Crystal record: Zr3VC2N2 (R-3m)

This crystal was built from Ti3VC2N2 (R-3m; itself made from TiN by substitution) by replacing Ti by Zr.

r2SCAN: meta-GGA DFT (our DFT code), gave the structure
HSE06: hybrid DFT (our DFT code), at the r2SCAN geometry
PBEsol: plane-wave DFT (our DFT code), relaxed for itself
PET-OMat-S: machine-learned potential, relaxed for itself

Computing times, on virtual CPUs of a shared AMD EPYC server
Method | k-points | One run
r2SCAN (our DFT code) | 14×14×14 | 1.8 min on 1 CPU
r2SCAN (VASP) | 14×14×14 | not given
PBEsol (our DFT code) | 14×14×14 | 86 s on 1 CPU
MS-B86bl (VASP) | 14×14×14 | not given
HSE06 (our DFT code) | 11×11×11 | 45 s on 12 CPUs
PET-OMat-S | n/a | under 1 s on 1 CPU
PBEsol+DMFT (w2dynamics) | 12×12×12 | not given
One run is the wall time to compute the 8-atom cell from scratch, at fixed geometry with those k-points, plus any analysis of its bands, orbitals and charges, which differs between methods. DMFT's k-points and times are for primitive cells, which can have fewer atoms, and one run covers its bands and all the iterations of its loop.

The properties listed below are for a state without spin. A further run found that under PBEsol a magnetic state lies lower, so the missing moment comes from the set-up and isn't that functional's prediction. Bulk Zr3VC2N2 was computed without spin, since parallel spins gain little or nothing in it. At its relaxed geometry under PBEsol, an antiparallel start keeps its moments and ends about 35 meV per magnetic atom lower, so the moment, gap and stability given are not the ground state's. The formation energy's elemental references include diamond-cubic C. HSE06 tends to make a metal's bands too wide and its moments too large, so a GGA is often nearer to measurement. The density of states is a broadened average over interpolated bands, and can be 20% or more from the value at the Fermi level itself.

Formation energy (eV/atom): r2SCAN gives −1.247, PBEsol gives −1.180, PET-OMat-S gives −1.131
Volume per atom (Å³): r2SCAN gives 11.68, PBEsol gives 11.40, PET-OMat-S gives 11.81
Bulk modulus (GPa): PBEsol gives 260, PET-OMat-S gives 224
Density of states at E_F (states/eV per atom): r2SCAN gives 0.36, HSE06 gives 0.25, PBEsol gives 0.36
Shear modulus (GPa): PBEsol gives 176, PET-OMat-S gives 147
Debye temperature from elasticity (K): PBEsol gives 742, PET-OMat-S gives 683
Highest phonon at Γ (cm⁻¹): PBEsol gives 670, PET-OMat-S gives 636

It has no band gap in r2SCAN, and the states at the Fermi level are mainly V d. It has none in HSE06 either. The hybrid HISS in our DFT code has no result, as its electronic state failed the program's own checks. Dynamical mean-field theory (PBEsol+DMFT in w2dynamics; U = 5.8 eV and J = 0.64 eV on V d; a static U of 6 eV on N p) describes the paramagnet at 600 K. Such results depend on U and J, and some true Mott insulators stay metals. The paramagnet is a metal whose quasiparticles are damped, so its mass enhancement is rough. It has a mass enhancement of 3.5 and unscreened d moments of up to 1.8 μB.

At 0 K, PBEsol finds an imaginary vibration in a supercell of 1000 atoms, which may only come from too few k-points.

The crystal is trigonal, R-3m (No. 166, hexagonal axes), with a = 3.228 Å, c = 31.075 Å. Its sites are C 6c (0, 0, 0.1217); N 6c (0, 0, 0.3690); Zr 6c (0, 0, 0.2547), 3b (0, 0, 1/2); V 3a (0, 0, 0).